Relaxed structures: WAlO4

In WAlO4, one W atom in 6 was replaced by Sc, Sb or Au. All runs used one cell of 36 atoms, in which the atoms and the lattice relaxed.

Sc substituting for W in WAlO4 (C2/m), 1 in 6, spin-polarized, relaxed in PBEsol:
36
Lattice="-4.3921 2.902 -4.5728 4.7274 2.9136 -4.5357 0.1563 -5.8198 -4.5572" pbc="T T T"
O -0.976 -1.405 -10.474
O -0.974 1.45 -10.478
O 1.284 0.028 -10.007
W 0.34 -1.477 -9.119
W 0.331 1.601 -9.116
W 0.335 4.212 -9.11
O 3.968 -2.903 -8.202
O -0.645 -2.734 -8.187
O -0.568 0.015 -8.208
O 3.855 -0.03 -8.137
O -0.716 2.906 -8.099
O -2.904 -1.438 -7.771
O -2.93 1.379 -7.777
O 1.68 4.371 -7.757
O 1.692 -1.451 -7.718
O 1.625 1.474 -7.688
Al 2.539 -2.953 -6.893
Al -1.919 0.048 -6.862
Al -2.065 -2.891 -6.834
Al 2.454 -0.02 -6.799
Al -2.095 2.909 -6.784
Al 2.563 2.906 -6.82
O -1.153 -4.342 -5.984
O -1.178 -1.497 -5.959
O -1.238 1.493 -5.99
O 3.365 1.427 -5.88
O -3.339 -0.013 -5.593
O 1.157 -2.931 -5.51
O 1.103 -0.146 -5.485
O -3.505 2.897 -5.473
O 1.172 3.073 -5.485
W 0.161 -4.334 -4.555
W 0.151 -1.501 -4.551
Sc 0.155 1.418 -4.54
O -0.821 -0.155 -3.618
O 1.55 1.439 -3.095

Sb substituting for W in WAlO4 (C2/m), 1 in 6, spin-polarized, relaxed in PBEsol:
36
Lattice="-4.3882 2.8861 -4.5544 4.754 2.8875 -4.5539 0.1815 -5.7721 -4.5532" pbc="T T T"
O -0.949 -1.42 -10.499
O -0.964 1.43 -10.462
O 1.44 0.022 -10.166
O 1.296 2.9 -10.029
W 0.378 -1.272 -9.128
W 0.368 1.288 -9.107
W 0.365 4.33 -9.108
O 4.005 -2.898 -8.186
O -0.572 -2.816 -8.203
O -0.575 2.913 -8.197
O -0.697 -0.004 -8.078
O 3.86 -0.019 -8.049
O -2.877 -1.428 -7.753
O 1.735 4.325 -7.759
O 1.704 -1.417 -7.742
O -2.893 1.421 -7.716
O 1.665 1.442 -7.708
Al -1.945 -2.873 -6.916
Al 2.581 -2.884 -6.902
Al -2.034 -0.001 -6.759
Al -2.012 2.887 -6.831
Al 2.56 2.887 -6.831
Al 2.492 -0.012 -6.745
O -1.118 -4.327 -5.954
O -1.205 1.459 -5.952
O -1.157 -1.468 -5.919
O 3.384 1.449 -5.902
O 1.244 -2.881 -5.584
O 1.119 -0.069 -5.458
O -3.448 2.86 -5.465
O 1.149 2.948 -5.476
W 0.179 -4.173 -4.554
Sb 0.183 1.444 -4.554
W 0.169 -1.613 -4.533
O -0.783 -0.061 -3.632
O 1.57 1.428 -3.156

Au substituting for W in WAlO4 (C2/m), 1 in 6, spin-polarized, relaxed in PBEsol:
36
Lattice="-4.3969 2.9005 -4.5668 4.7801 2.8764 -4.5986 0.2153 -5.8139 -4.606" pbc="T T T"
O -0.871 1.408 -10.592
O -0.932 -1.438 -10.537
O 1.338 0.007 -10.036
W 0.369 -1.592 -9.152
W 0.407 1.554 -9.193
W 0.389 4.312 -9.17
O -0.499 0.017 -8.315
O 3.982 -2.938 -8.215
O -0.605 2.858 -8.19
O -0.716 -2.544 -8.074
O 1.794 -1.512 -7.849
O -2.916 -1.445 -7.756
O -2.859 1.403 -7.811
O 1.712 1.426 -7.773
O 1.735 4.368 -7.83
Al 2.653 -0.059 -7.012
Al 2.533 -2.965 -6.862
Al -1.922 0.028 -6.922
Al -2.005 2.889 -6.866
Al 2.584 2.875 -6.883
Al -2.046 -2.878 -6.77
O -1.206 1.456 -6.059
O -1.106 -4.363 -6.008
O -1.182 -1.427 -5.932
O 3.436 1.387 -5.941
O 1.329 -0.392 -5.711
O -3.369 0.002 -5.573
O 1.221 3.151 -5.64
O 1.105 -2.954 -5.464
O -3.409 2.921 -5.543
W 0.198 -4.487 -4.584
W 0.242 -1.339 -4.633
Au 0.184 1.435 -4.576
O -0.73 -2.946 -3.744
O -0.835 -0.281 -3.532
O 1.59 1.421 -3.108
